Crystal record: W3Te (Pm-3n)

This crystal was derived from Nb3Te (Pm-3n) by replacing Nb by W.

r2SCAN: meta-GGA DFT (our DFT code), gave the structure
HSE06: hybrid DFT (our DFT code), at the r2SCAN geometry
PBEsol: plane-wave DFT (our DFT code), relaxed for itself
HSEsol+SOC: hybrid DFT (our DFT code), at the r2SCAN geometry

Computing times, on virtual CPUs of a shared AMD EPYC server
Method | k-points | One run
r2SCAN (our DFT code) | 7×7×7 | 19 s on 1 CPU
PBEsol (our DFT code) | 7×7×7 | 11 s on 1 CPU
r2SCAN+SOC (our DFT code) | 7×7×7 | 58 s on 1 CPU
r2SCAN-L (VASP) | 7×7×7 | not given
HSE06 (our DFT code) | 6×6×6 | 44 s on 4 CPUs
HSEsol+SOC (our DFT code) | 6×6×6 | 94 s on 16 CPUs
One run is the wall time to compute the 8-atom cell from scratch, at fixed geometry with those k-points, plus any analysis of its bands, orbitals and charges, which differs between methods.

A machine-learned potential finds that this structure, once disturbed, distorts and gains at least 208 meV per atom. HSE06 tends to make a metal's bands too wide and its moments too large, so a GGA is often nearer to measurement. HSEsol+SOC tends to make a metal's bands too wide and its moments too large, so a GGA is often nearer to measurement. HSEsol is HSE06's screened hybrid on PBEsol in place of PBE. The density of states is a broadened average over interpolated bands, and can be 20% or more from the value at the Fermi level itself.

Formation energy (eV/atom): r2SCAN gives 0.867, PBEsol gives 0.748
Volume per atom (Å³): r2SCAN gives 16.91, PBEsol gives 16.73
Bulk modulus (GPa): PBEsol gives 247
Density of states at E_F (states/eV per atom): r2SCAN gives 0.60, HSE06 gives 0.49, PBEsol gives 0.65, HSEsol+SOC gives 0.52
Shear modulus (GPa): PBEsol gives 75
Debye temperature from elasticity (K): PBEsol gives 277

It has no band gap in r2SCAN, and the states at the Fermi level are mainly W d. It has none in HSE06 or HSEsol+SOC either.

At 0 K, the machine-learned potential SevenNet-l3i5 finds it unstable, with imaginary vibration at the zone centre (down to 46i cm⁻¹). In r2SCAN it is unstable against its elements.

data_W3Te
_symmetry_space_group_name_H-M 'Pm-3n'
_symmetry_Int_Tables_number 223
_cell_length_a 5.133
_cell_length_b 5.133
_cell_length_c 5.133
_cell_angle_alpha 90
_cell_angle_beta 90
_cell_angle_gamma 90
loop_
_atom_site_label
_atom_site_fract_x
_atom_site_fract_y
_atom_site_fract_z
W1 0 0.5 0.25
Te1 0 0 0